Relaxed structures: BN

Biaxial strain was applied to BN in the (11-20) plane. Positive strain is tensile. The atoms and the rest of the lattice relaxed, so that the only stress is the imposed one.

BN (P63mc), relaxed in vdW-DF-cx (SIESTA):
{"group": "P6_3mc", "cell": {"a": 2.553, "c": 4.223}, "sites": [["B", "2b", "1/3", "2/3", 0.4996], ["N", "2b", "1/3", "2/3", 0.1254]]}

BN (P63mc), -1.6% biaxial strain in the (11-20) plane, relaxed in PBEsol (VASP):
{"group": "Cmc2_1", "cell": {"a": 2.552, "b": 4.333, "c": 4.138}, "sites": [["B", "4a", 0, 0.3333, 0.5002], ["N", "4a", 0, 0.3323, 0.8748]]}

BN (P63mc), -1.6% biaxial strain in the (11-20) plane, relaxed in PBE (Quantum ESPRESSO):
{"group": "Cmc2_1", "cell": {"a": 2.563, "b": 4.352, "c": 4.155}, "sites": [["B", "4a", 0, 0.3334, 0.5002], ["N", "4a", 0, 0.3323, 0.8748]]}

BN (P63mc), -1.6% biaxial strain in the (11-20) plane, relaxed in vdW-DF-cx (SIESTA):
{"group": "Cmc2_1", "cell": {"a": 2.562, "b": 4.351, "c": 4.156}, "sites": [["B", "4a", 0, 0.3333, 0.5003], ["N", "4a", 0, 0.3322, 0.8747]]}

BN (P63mc), -0.8% biaxial strain in the (11-20) plane, relaxed in PBEsol (VASP):
{"group": "Cmc2_1", "cell": {"a": 2.547, "b": 4.368, "c": 4.172}, "sites": [["B", "4a", 0, 0.3333, 0.5003], ["N", "4a", 0, 0.3328, 0.8747]]}

BN (P63mc), -0.8% biaxial strain in the (11-20) plane, relaxed in PBE (Quantum ESPRESSO):
{"group": "Cmc2_1", "cell": {"a": 2.558, "b": 4.388, "c": 4.189}, "sites": [["B", "4a", 0, 0.3334, 0.5002], ["N", "4a", 0, 0.3329, 0.8748]]}

BN (P63mc), -0.8% biaxial strain in the (11-20) plane, relaxed in vdW-DF-cx (SIESTA):
{"group": "Cmc2_1", "cell": {"a": 2.557, "b": 4.386, "c": 4.19}, "sites": [["B", "4a", 0, 0.3333, 0.5004], ["N", "4a", 0, 0.3328, 0.8746]]}

BN (P63mc), +0.8% biaxial strain in the (11-20) plane, relaxed in PBEsol (VASP):
{"group": "Cmc2_1", "cell": {"a": 2.538, "b": 4.439, "c": 4.239}, "sites": [["B", "4a", 0, 0.3333, 0.0002], ["N", "4a", 0, 0.3337, 0.3748]]}

BN (P63mc), +0.8% biaxial strain in the (11-20) plane, relaxed in PBE (Quantum ESPRESSO):
{"group": "Cmc2_1", "cell": {"a": 2.55, "b": 4.459, "c": 4.257}, "sites": [["B", "4a", 0, 0.3332, 0.0001], ["N", "4a", 0, 0.3337, 0.3749]]}

BN (P63mc), +0.8% biaxial strain in the (11-20) plane, relaxed in vdW-DF-cx (SIESTA):
{"group": "Cmc2_1", "cell": {"a": 2.549, "b": 4.457, "c": 4.257}, "sites": [["B", "4a", 0, 0.3333, 0.0004], ["N", "4a", 0, 0.3338, 0.3746]]}

BN (P63mc), +1.6% biaxial strain in the (11-20) plane, relaxed in PBEsol (VASP):
{"group": "Cmc2_1", "cell": {"a": 2.535, "b": 4.474, "c": 4.273}, "sites": [["B", "4a", 0, 0.3332, 0.0002], ["N", "4a", 0, 0.3341, 0.3748]]}

BN (P63mc), +1.6% biaxial strain in the (11-20) plane, relaxed in PBE (Quantum ESPRESSO):
{"group": "Cmc2_1", "cell": {"a": 2.546, "b": 4.494, "c": 4.29}, "sites": [["B", "4a", 0, 0.3331, 0], ["N", "4a", 0, 0.334, 0.375]]}

BN (P63mc), +1.6% biaxial strain in the (11-20) plane, relaxed in vdW-DF-cx (SIESTA):
{"group": "Cmc2_1", "cell": {"a": 2.545, "b": 4.492, "c": 4.291}, "sites": [["B", "4a", 0, 0.3332, 0.0004], ["N", "4a", 0, 0.3342, 0.3746]]}

BN (P63mc), +1.6% biaxial strain in the (11-20) plane, other dimensions held, relaxed in PBEsol (VASP):
{"group": "Cmc2_1", "cell": {"a": 2.542, "b": 4.474, "c": 4.273}, "sites": [["B", "4a", 0, 0.3332, 0.0001], ["N", "4a", 0, 0.334, 0.3749]]}

BN (P63mc), +1.6% biaxial strain in the (11-20) plane, other dimensions held, relaxed in PBE (Quantum ESPRESSO):
{"group": "Cmc2_1", "cell": {"a": 2.554, "b": 4.494, "c": 4.29}, "sites": [["B", "4a", 0, 0.3331, 0], ["N", "4a", 0, 0.3339, 0.375]]}

BN (P63mc), +1.6% biaxial strain in the (11-20) plane, other dimensions held, relaxed in vdW-DF-cx (SIESTA):
{"group": "Cmc2_1", "cell": {"a": 2.553, "b": 4.492, "c": 4.291}, "sites": [["B", "4a", 0, 0.3332, 0.0003], ["N", "4a", 0, 0.3341, 0.3747]]}
